Relaxed structures: Sn2Pb2S2TeSe

A uniaxial stress strained Sn2Pb2S2TeSe along [100]. Positive strain is tensile. Indices refer to the conventional cell of the ordered crystal (Pm). The atoms and the rest of the lattice relaxed, so that the only stress is the imposed one.

Sn2Pb2S2TeSe (Pm), relaxed in LDA (VASP):
{"group": "Pm", "cell": {"a": 4.471, "b": 4.173, "c": 11.437, "beta": 90.56}, "sites": [["Pb", "1a", 0.0556, 0, 0.361], ["Pb", "1b", 0.6252, 0.5, 0.6518], ["S", "1a", 0.4944, 0, 0.0959], ["S", "1b", 0.9971, 0.5, 0.897], ["Se", "1a", 0.0561, 0, 0.6126], ["Sn", "1a", 0.3668, 0, 0.8731], ["Sn", "1b", 0.8692, 0.5, 0.1202], ["Te", "1b", 0.5356, 0.5, 0.3884]]}

Sn2Pb2S2TeSe (Pm), -1.2% uniaxial strain along [100], relaxed in r2SCAN+rVV10 (our DFT code):
{"group": "Pm", "cell": {"a": 4.588, "b": 4.215, "c": 11.75, "beta": 90.54}, "sites": [["Pb", "1a", 0.0556, 0, 0.3691], ["Pb", "1b", 0.6233, 0.5, 0.6451], ["S", "1a", 0.5073, 0, 0.0902], ["S", "1b", 0.0075, 0.5, 0.9018], ["Se", "1a", 0.0438, 0, 0.6124], ["Sn", "1a", 0.3646, 0, 0.8755], ["Sn", "1b", 0.8676, 0.5, 0.1172], ["Te", "1b", 0.5304, 0.5, 0.3888]]}

Sn2Pb2S2TeSe (Pm), -1.2% uniaxial strain along [100], relaxed in rVV10 (our DFT code):
{"group": "Pm", "cell": {"a": 4.597, "b": 4.331, "c": 11.995, "beta": 90.68}, "sites": [["Pb", "1a", 0.0683, 0, 0.3691], ["Pb", "1b", 0.6338, 0.5, 0.6449], ["S", "1a", 0.4881, 0, 0.0941], ["S", "1b", 0.9886, 0.5, 0.8982], ["Se", "1a", 0.0612, 0, 0.6131], ["Sn", "1a", 0.356, 0, 0.878], ["Sn", "1b", 0.8594, 0.5, 0.115], ["Te", "1b", 0.5447, 0.5, 0.3876]]}

Sn2Pb2S2TeSe (Pm), -1.2% uniaxial strain along [100], relaxed in LDA (VASP):
{"group": "Pm", "cell": {"a": 4.416, "b": 4.198, "c": 11.455, "beta": 90.55}, "sites": [["Pb", "1a", 0.0533, 0, 0.3606], ["Pb", "1b", 0.6206, 0.5, 0.6518], ["S", "1a", 0.4941, 0, 0.0965], ["S", "1b", 0.9964, 0.5, 0.8966], ["Se", "1a", 0.0562, 0, 0.6123], ["Sn", "1a", 0.3704, 0, 0.8737], ["Sn", "1b", 0.8734, 0.5, 0.1198], ["Te", "1b", 0.5357, 0.5, 0.3888]]}

Sn2Pb2S2TeSe (Pm), +1.2% uniaxial strain along [100], relaxed in r2SCAN+rVV10 (our DFT code):
{"group": "Pm", "cell": {"a": 4.7, "b": 4.166, "c": 11.713, "beta": 90.5}, "sites": [["Pb", "1a", 0.0639, 0, 0.3694], ["Pb", "1b", 0.6306, 0.5, 0.6456], ["S", "1a", 0.5071, 0, 0.0891], ["S", "1b", 0.0078, 0.5, 0.9022], ["Se", "1a", 0.0426, 0, 0.613], ["Sn", "1a", 0.3575, 0, 0.8742], ["Sn", "1b", 0.8594, 0.5, 0.1178], ["Te", "1b", 0.5311, 0.5, 0.3886]]}

Sn2Pb2S2TeSe (Pm), +1.2% uniaxial strain along [100], relaxed in rVV10 (our DFT code):
{"group": "Pm", "cell": {"a": 4.709, "b": 4.28, "c": 11.948, "beta": 90.56}, "sites": [["Pb", "1a", 0.0745, 0, 0.3689], ["Pb", "1b", 0.6402, 0.5, 0.646], ["S", "1a", 0.4897, 0, 0.0929], ["S", "1b", 0.9914, 0.5, 0.8987], ["Se", "1a", 0.0577, 0, 0.6132], ["Sn", "1a", 0.3507, 0, 0.8765], ["Sn", "1b", 0.8524, 0.5, 0.1158], ["Te", "1b", 0.5434, 0.5, 0.3881]]}

Sn2Pb2S2TeSe (Pm), +1.2% uniaxial strain along [100], relaxed in LDA (VASP):
{"group": "Pm", "cell": {"a": 4.523, "b": 4.151, "c": 11.423, "beta": 90.53}, "sites": [["Pb", "1a", 0.0588, 0, 0.3613], ["Pb", "1b", 0.6292, 0.5, 0.6521], ["S", "1a", 0.4943, 0, 0.0953], ["S", "1b", 0.9976, 0.5, 0.8971], ["Se", "1a", 0.0557, 0, 0.6129], ["Sn", "1a", 0.3635, 0, 0.8723], ["Sn", "1b", 0.8648, 0.5, 0.1205], ["Te", "1b", 0.5362, 0.5, 0.3883]]}

Sn2Pb2S2TeSe (Pm), +2.4% uniaxial strain along [100], relaxed in r2SCAN+rVV10 (our DFT code):
{"group": "Pm", "cell": {"a": 4.755, "b": 4.144, "c": 11.693, "beta": 90.48}, "sites": [["Pb", "1a", 0.0685, 0, 0.3695], ["Pb", "1b", 0.6342, 0.5, 0.6459], ["S", "1a", 0.507, 0, 0.0887], ["S", "1b", 0.0079, 0.5, 0.9023], ["Se", "1a", 0.0417, 0, 0.6133], ["Sn", "1a", 0.3542, 0, 0.8736], ["Sn", "1b", 0.8555, 0.5, 0.1181], ["Te", "1b", 0.5311, 0.5, 0.3885]]}

Sn2Pb2S2TeSe (Pm), +2.4% uniaxial strain along [100], relaxed in rVV10 (our DFT code):
{"group": "Pm", "cell": {"a": 4.765, "b": 4.256, "c": 11.927, "beta": 90.46}, "sites": [["Pb", "1a", 0.0799, 0, 0.3683], ["Pb", "1b", 0.6446, 0.5, 0.6467], ["S", "1a", 0.4886, 0, 0.0924], ["S", "1b", 0.9913, 0.5, 0.899], ["Se", "1a", 0.0573, 0, 0.613], ["Sn", "1a", 0.3468, 0, 0.8758], ["Sn", "1b", 0.847, 0.5, 0.1163], ["Te", "1b", 0.5445, 0.5, 0.3885]]}

Sn2Pb2S2TeSe (Pm), +2.4% uniaxial strain along [100], relaxed in LDA (VASP):
{"group": "Pm", "cell": {"a": 4.577, "b": 4.127, "c": 11.399, "beta": 90.53}, "sites": [["Pb", "1a", 0.0611, 0, 0.3615], ["Pb", "1b", 0.6323, 0.5, 0.6523], ["S", "1a", 0.4953, 0, 0.0947], ["S", "1b", 0.9987, 0.5, 0.8975], ["Se", "1a", 0.0546, 0, 0.6131], ["Sn", "1a", 0.3605, 0, 0.8716], ["Sn", "1b", 0.8614, 0.5, 0.121], ["Te", "1b", 0.536, 0.5, 0.3882]]}

Sn2Pb2S2TeSe (Pm), +2.4% uniaxial strain along [100], other dimensions held, relaxed in r2SCAN+rVV10 (our DFT code):
{"group": "Pm", "cell": {"a": 4.755, "b": 4.19, "c": 11.732, "beta": 90.53}, "sites": [["Pb", "1a", 0.067, 0, 0.3709], ["Pb", "1b", 0.6331, 0.5, 0.645], ["S", "1a", 0.5103, 0, 0.0882], ["S", "1b", 0.0106, 0.5, 0.9025], ["Se", "1a", 0.0385, 0, 0.6135], ["Sn", "1a", 0.355, 0, 0.8744], ["Sn", "1b", 0.8572, 0.5, 0.117], ["Te", "1b", 0.5283, 0.5, 0.3885]]}

Sn2Pb2S2TeSe (Pm), +2.4% uniaxial strain along [100], other dimensions held, relaxed in rVV10 (our DFT code):
{"group": "Pm", "cell": {"a": 4.765, "b": 4.305, "c": 11.972, "beta": 90.62}, "sites": [["Pb", "1a", 0.0763, 0, 0.3707], ["Pb", "1b", 0.6423, 0.5, 0.6451], ["S", "1a", 0.4936, 0, 0.0918], ["S", "1b", 0.9948, 0.5, 0.8992], ["Se", "1a", 0.0537, 0, 0.6138], ["Sn", "1a", 0.3484, 0, 0.8766], ["Sn", "1b", 0.8502, 0.5, 0.1151], ["Te", "1b", 0.5407, 0.5, 0.3877]]}

Sn2Pb2S2TeSe (Pm), +2.4% uniaxial strain along [100], other dimensions held, relaxed in LDA (VASP):
{"group": "Pm", "cell": {"a": 4.577, "b": 4.174, "c": 11.436, "beta": 90.57}, "sites": [["Pb", "1a", 0.0588, 0, 0.3636], ["Pb", "1b", 0.6312, 0.5, 0.6514], ["S", "1a", 0.4989, 0, 0.0941], ["S", "1b", 0.0018, 0.5, 0.8974], ["Se", "1a", 0.0517, 0, 0.6137], ["Sn", "1a", 0.3613, 0, 0.8721], ["Sn", "1b", 0.8626, 0.5, 0.12], ["Te", "1b", 0.5336, 0.5, 0.3877]]}
